Relaxed structures: SrPH

In SrPH, every P atom was replaced by As or Sb. Each began in the structure of SrPH, and the atoms and the lattice relaxed within its symmetry.

SrPH (R3m), relaxed in PBEsol (Quantum ESPRESSO):
{"group": "R3m", "cell": {"a": 4.595, "c": 9.814}, "sites": [["H", "3a", 0, 0, 0.3517], ["P", "3a", 0, 0, 0.5007], ["Sr", "3a", 0, 0, 0.0019]]}

SrPH (R3m), relaxed in WC (GPAW):
{"group": "R3m", "cell": {"a": 4.605, "c": 9.819}, "sites": [["H", "3a", 0, 0, 0.352], ["P", "3a", 0, 0, 0.5007], ["Sr", "3a", 0, 0, 0.0016]]}

SrPH (R3m), relaxed in PBEsol+D3 (SIESTA):
{"group": "R3m", "cell": {"a": 4.596, "c": 9.683}, "sites": [["H", "3a", 0, 0, 0.3487], ["P", "3a", 0, 0, 0.5018], ["Sr", "3a", 0, 0, 0.0038]]}

SrAsH (R3m), relaxed in WC (GPAW):
{"group": "R3m", "cell": {"a": 4.714, "c": 10.022}, "sites": [["As", "3a", 0, 0, 0.5036], ["H", "3a", 0, 0, 0.3469], ["Sr", "3a", 0, 0, 0.0038]]}

SrSbH (R3m), relaxed in PBEsol (Quantum ESPRESSO):
{"group": "R3m", "cell": {"a": 4.968, "c": 10.593}, "sites": [["H", "3a", 0, 0, 0.3408], ["Sb", "3a", 0, 0, 0.5072], ["Sr", "3a", 0, 0, 0.0063]]}

SrSbH (R3m), relaxed in WC (GPAW):
{"group": "R3m", "cell": {"a": 4.974, "c": 10.577}, "sites": [["H", "3a", 0, 0, 0.3411], ["Sb", "3a", 0, 0, 0.5071], ["Sr", "3a", 0, 0, 0.0061]]}

SrSbH (R3m), relaxed in PBEsol+D3 (SIESTA):
{"group": "R3m", "cell": {"a": 4.965, "c": 10.408}, "sites": [["H", "3a", 0, 0, 0.3374], ["Sb", "3a", 0, 0, 0.5086], ["Sr", "3a", 0, 0, 0.0083]]}

SrAsH (R3m), held on the lattice of SrPH, relaxed in r2SCAN (VASP):
{"group": "R3m", "cell": {"a": 4.659, "c": 10.032}, "sites": [["As", "3a", 0, 0, 0.5025], ["H", "3a", 0, 0, 0.3491], ["Sr", "3a", 0, 0, 0.0027]]}

SrAsH (R3m), held on the lattice of SrPH, relaxed in PBEsol (Quantum ESPRESSO):
{"group": "R3m", "cell": {"a": 4.595, "c": 9.814}, "sites": [["As", "3a", 0, 0, 0.5045], ["H", "3a", 0, 0, 0.3441], ["Sr", "3a", 0, 0, 0.0057]]}

SrAsH (R3m), held on the lattice of SrPH, relaxed in WC (GPAW):
{"group": "R3m", "cell": {"a": 4.605, "c": 9.82}, "sites": [["As", "3a", 0, 0, 0.5044], ["H", "3a", 0, 0, 0.3444], ["Sr", "3a", 0, 0, 0.0054]]}

SrAsH (R3m), held on the lattice of SrPH, relaxed in PBEsol+D3 (SIESTA):
{"group": "R3m", "cell": {"a": 4.596, "c": 9.682}, "sites": [["As", "3a", 0, 0, 0.5056], ["H", "3a", 0, 0, 0.3419], ["Sr", "3a", 0, 0, 0.0068]]}
